Crystal record: Pd5Ag2Te (I4mm)

The starting structure is a calculated one from the Alexandria database (agm005842640).

Our DFT code relaxed the cell in r2SCAN, with our DFT code's soft PAW datasets, plane waves to 500 eV, Gaussian smearing of 0.1 eV. A copy was also relaxed with the hybrid HSE06 (our DFT code), PBEsol (our DFT code) and the machine-learned potential SevenNet-0.

Computing times, on virtual CPUs of a shared AMD EPYC server
Method | k-points | One run
r2SCAN (our DFT code) | 8×8×8 | 1.7 min on 1 CPU
r2SCAN (VASP) | 8×8×8 | not given
PBEsol (our DFT code) | 8×8×8 | 52 s on 1 CPU
rSCAN (VASP) | 8×8×8 | not given
mBEEF (VASP) | 8×8×8 | not given
HISS (our DFT code) | 7×7×7 | 67 s on 8 CPUs
HSE06 (our DFT code) | 7×7×7 | 61 s on 8 CPUs
SevenNet-0 | n/a | under 1 s on 1 CPU
PBEsol+DMFT (w2dynamics) | 8×8×8 | not given
One run is the wall time to compute the 8-atom cell from scratch, at fixed geometry with those k-points, plus any analysis of its bands, orbitals and charges, which differs between methods. DMFT's k-points and times are for primitive cells, which can have fewer atoms, and one run covers its bands and all the iterations of its loop.

HSE06 tends to make a metal's bands too wide and its moments too large, so a GGA is often nearer to measurement. The density of states is a broadened average over interpolated bands, and can be 20% or more from the value at the Fermi level itself.

The crystal is tetragonal, I4mm (No. 107), with a = 6.740 Å, c = 5.835 Å. Its sites are Pd 2a (0, 0, 0.998), 8c (0.227, 0.227, 0.302); Ag 4b (0, 1/2, 0.049); Te 2a (0, 0, 0.565).

Property | r2SCAN | HSE06 | PBEsol | SevenNet-0
Formation energy (eV/atom) | −0.150 | −0.284 | −0.135 | −0.150
Volume per atom (Å³) | 16.57 | 16.61 | 16.04 | 17.01
Bulk modulus (GPa) | n/a | n/a | n/a | 112
Density of states at E_F (states/eV per atom) | 0.40 | 0.26 | 0.48 | n/a
Highest phonon at Γ (cm⁻¹) | n/a | n/a | 226 | 186

It has no band gap in r2SCAN. It has none in HISS or HSE06 either. Dynamical mean-field theory (PBEsol+DMFT in w2dynamics; U = 5.1 eV and J = 0.7 eV on Pd d; a static U of 2 eV on Te p) describes the paramagnet at 600 K. Such results depend on U and J, and some true Mott insulators stay metals. The paramagnet is a Fermi liquid. It has a mass enhancement of 1.0 and no large unscreened d moment.

At 0 K, PBEsol finds a vibration that is very soft or unstable.